Relaxed structures: Mg2Cd4Se3Te3

Hydrostatic pressure was applied to Mg2Cd4Se3Te3. The atoms and the lattice relaxed at each pressure.

Mg2Cd4Se3Te3 (P3m1), relaxed in PBEsol (Quantum ESPRESSO):
{"group": "P3m1", "cell": {"a": 4.431, "c": 21.667}, "sites": [["Cd", "1b", "1/3", "2/3", 0.9991], ["Cd", "1c", "2/3", "1/3", 0.1791], ["Cd", "1c", "2/3", "1/3", 0.4866], ["Cd", "1c", "2/3", "1/3", 0.8414], ["Mg", "1b", "1/3", "2/3", 0.3311], ["Mg", "1b", "1/3", "2/3", 0.6627], ["Se", "1b", "1/3", "2/3", 0.45], ["Se", "1c", "2/3", "1/3", 0.3007], ["Se", "1c", "2/3", "1/3", 0.9631], ["Te", "1b", "1/3", "2/3", 0.1294], ["Te", "1b", "1/3", "2/3", 0.7916], ["Te", "1c", "2/3", "1/3", 0.6168]]}

Mg2Cd4Se3Te3 (P3m1), at 1.5 GPa, relaxed in PBEsol (Quantum ESPRESSO):
{"group": "P3m1", "cell": {"a": 4.383, "c": 21.446}, "sites": [["Cd", "1b", "1/3", "2/3", 0.9991], ["Cd", "1c", "2/3", "1/3", 0.1798], ["Cd", "1c", "2/3", "1/3", 0.4864], ["Cd", "1c", "2/3", "1/3", 0.8415], ["Mg", "1b", "1/3", "2/3", 0.3309], ["Mg", "1b", "1/3", "2/3", 0.6626], ["Se", "1b", "1/3", "2/3", 0.4498], ["Se", "1c", "2/3", "1/3", 0.3015], ["Se", "1c", "2/3", "1/3", 0.9632], ["Te", "1b", "1/3", "2/3", 0.1294], ["Te", "1b", "1/3", "2/3", 0.7911], ["Te", "1c", "2/3", "1/3", 0.6165]]}

Mg2Cd4Se3Te3 (P3m1), at 3 GPa, relaxed in PBEsol (Quantum ESPRESSO):
{"group": "P3m1", "cell": {"a": 4.342, "c": 21.253}, "sites": [["Cd", "1b", "1/3", "2/3", 0.9991], ["Cd", "1c", "2/3", "1/3", 0.1804], ["Cd", "1c", "2/3", "1/3", 0.4861], ["Cd", "1c", "2/3", "1/3", 0.8416], ["Mg", "1b", "1/3", "2/3", 0.3305], ["Mg", "1b", "1/3", "2/3", 0.6624], ["Se", "1b", "1/3", "2/3", 0.4496], ["Se", "1c", "2/3", "1/3", 0.3022], ["Se", "1c", "2/3", "1/3", 0.9634], ["Te", "1b", "1/3", "2/3", 0.1294], ["Te", "1b", "1/3", "2/3", 0.7907], ["Te", "1c", "2/3", "1/3", 0.6163]]}

Mg2Cd4Se3Te3 (P3m1), at 6 GPa, relaxed in PBEsol (Quantum ESPRESSO):
{"group": "P3m1", "cell": {"a": 4.272, "c": 20.925}, "sites": [["Cd", "1b", "1/3", "2/3", 0.9992], ["Cd", "1c", "2/3", "1/3", 0.1817], ["Cd", "1c", "2/3", "1/3", 0.4856], ["Cd", "1c", "2/3", "1/3", 0.8418], ["Mg", "1b", "1/3", "2/3", 0.3298], ["Mg", "1b", "1/3", "2/3", 0.662], ["Se", "1b", "1/3", "2/3", 0.449], ["Se", "1c", "2/3", "1/3", 0.3036], ["Se", "1c", "2/3", "1/3", 0.9637], ["Te", "1b", "1/3", "2/3", 0.1295], ["Te", "1b", "1/3", "2/3", 0.7898], ["Te", "1c", "2/3", "1/3", 0.6159]]}
